Tetragonal CrPt5As from first principles

The starting structure is a calculated one from the Alexandria database (agm002207117).

The geometry is from PBEsol (VASP, 500 eV cutoff) under symmetry constraints. Single-point runs followed with r2SCAN (GPAW). Values from the machine-learned potential PET-OMat-S follow a separate relaxation.

Computing times, on virtual CPUs of a shared Intel Xeon server
Method | k-points | One run
PBEsol (VASP) | 9×9×5 | not given
r2SCAN (GPAW) | 9×9×5 | 3.2 min on 8 CPUs
OFR2 (VASP) | 9×9×5 | not given
PET-OMat-S | n/a | under 1 s on 1 CPU
PBEsol+DMFT (w2dynamics) | 10×10×6 | not given
One run is the wall time to compute the 7-atom cell from scratch, at fixed geometry with those k-points, plus any analysis of its bands, orbitals and charges, which differs between methods. DMFT's k-points and times are for primitive cells, which can have fewer atoms, and one run covers its bands and all the iterations of its loop.

The anisotropy is the energy with the spins across an axis, as a mean over such directions, less that with them along it. Here that axis is the crystal's main axis of symmetry. It is the spin-orbit part alone, with no dipolar or shape energy, for a perfectly ordered crystal at 0 K, from the magnetic force theorem on a finer k-mesh than the one listed (in the first method, 17×17×9). In tests on 17 metals, PBEsol gave the measured sign for 16, but came within a factor of two for only 10. Bulk CrPt5As was computed with parallel spins. At its relaxed geometry under PBEsol, one antiparallel start ends about 40 meV per magnetic atom higher, and no other order was tried.

The crystal is tetragonal (P4/mmm). Its primitive cell in POSCAR format:
CrPt5As
1.0
3.9009 0 0
0 3.9009 0
0 0 7.1045
Cr As Pt
1 1 5
Direct
0 0 0
0.5 0.5 0.5
0.5 0.5 0
0 0.5 0.2722
0 0.5 0.7278
0.5 0 0.2722
0.5 0 0.7278

At 0 K, PET-OMat-S finds no imaginary vibration in a supercell of 28 atoms.

Method | Formation energy (eV/atom) | Spin moment per atom (μB) | Volume per atom (Å³) | Magnetocrystalline anisotropy (positive for an easy axis), in meV/atom
PBEsol | −0.215 | 0.45 | 15.44 | 0.527
PET-OMat-S | −0.233 | n/a | 16.04 | n/a
r2SCAN | n/a | 0.48 | n/a | n/a

It has no band gap in PBEsol, and the states at the Fermi level are mainly Pt d and Cr d. Dynamical mean-field theory (PBEsol+DMFT in w2dynamics; U = 4.5 eV and J = 0.7 eV on Cr d; a static U of 2 eV on As p) describes the paramagnet at 600 K. Such results depend on U and J, and some true Mott insulators stay metals. The paramagnet is a bad metal, in which d electrons of Cr scatter too strongly to form quasiparticles, so it has no mass enhancement. It has unscreened d moments of up to 3.6 μB.